Relaxed structures: Ta8Ni

Films of Ta8Ni were cut with (100) or (110) faces. Each has the bulk's composition, and bare surfaces. The in-plane lattice was held at the bulk's, and all atoms relaxed.

The (100) surface of Ta8Ni (I4/mmm), 9.5 Å film, relaxed in r2SCAN:
18
Lattice="9.5809 0 0 0 3.3768 0 0 0 20.9981" pbc="T T F"
Ta 0 0 6.62
Ta 3.493 0 6.709
Ta 6.088 0 6.709
Ta 1.712 1.688 7.983
Ta 7.869 1.688 7.983
Ni 4.79 1.688 8.374
Ta 0 0 9.543
Ta 3.239 0 9.72
Ta 6.341 0 9.72
Ta 1.551 1.688 11.278
Ta 8.03 1.688 11.278
Ta 4.79 1.688 11.455
Ni 0 0 12.624
Ta 3.079 0 13.015
Ta 6.502 0 13.015
Ta 1.297 1.688 14.289
Ta 8.283 1.688 14.289
Ta 4.79 1.688 14.378

The (100) surface of Ta8Ni (I4/mmm), 9.5 Å film, relaxed in PBEsol:
18
Lattice="9.5293 0 0 0 3.3477 0 0 0 20.9981" pbc="T T F"
Ta 0 0 6.624
Ta 3.457 0 6.73
Ta 6.072 0 6.73
Ta 1.689 1.674 8.008
Ta 7.84 1.674 8.008
Ni 4.765 1.674 8.373
Ta 0 0 9.564
Ta 3.217 0 9.718
Ta 6.313 0 9.718
Ta 1.548 1.674 11.28
Ta 7.981 1.674 11.28
Ta 4.765 1.674 11.434
Ni 0 0 12.625
Ta 3.075 0 12.99
Ta 6.454 0 12.99
Ta 1.308 1.674 14.268
Ta 8.222 1.674 14.268
Ta 4.765 1.674 14.374

The (110) surface of Ta8Ni (I4/mmm), 13.5 Å film, relaxed in r2SCAN:
18
Lattice="3.3768 0 0 -1.6884 6.7747 0 0 0 24.1796" pbc="T T F"
Ta 1.688 2.264 6.499
Ta 0 4.51 6.499
Ta 0 0 6.677
Ni 1.688 0 8.7
Ta 0 2.196 8.692
Ta 1.688 4.579 8.692
Ta 0 0 10.918
Ta 1.688 2.224 10.942
Ta 0 4.55 10.942
Ta 0 2.224 13.237
Ta 1.688 4.55 13.237
Ta 1.688 0 13.262
Ni 0 0 15.48
Ta 1.688 2.196 15.488
Ta 0 4.579 15.488
Ta 1.688 0 17.503
Ta 0 2.264 17.68
Ta 1.688 4.51 17.68

The (110) surface of Ta8Ni (I4/mmm), 13.5 Å film, relaxed in PBEsol:
18
Lattice="3.3477 0 0 -1.6738 6.7382 0 0 0 24.1796" pbc="T T F"
Ta 1.674 2.249 6.526
Ta 0 4.489 6.526
Ta 0 0 6.697
Ni 1.674 0 8.749
Ta 0 2.179 8.71
Ta 1.674 4.559 8.71
Ta 0 0 10.925
Ta 1.674 2.214 10.949
Ta 0 4.524 10.949
Ta 0 2.214 13.231
Ta 1.674 4.524 13.231
Ta 1.674 0 13.255
Ni 0 0 15.43
Ta 1.674 2.179 15.469
Ta 0 4.559 15.469
Ta 1.674 0 17.482
Ta 0 2.249 17.653
Ta 1.674 4.489 17.653
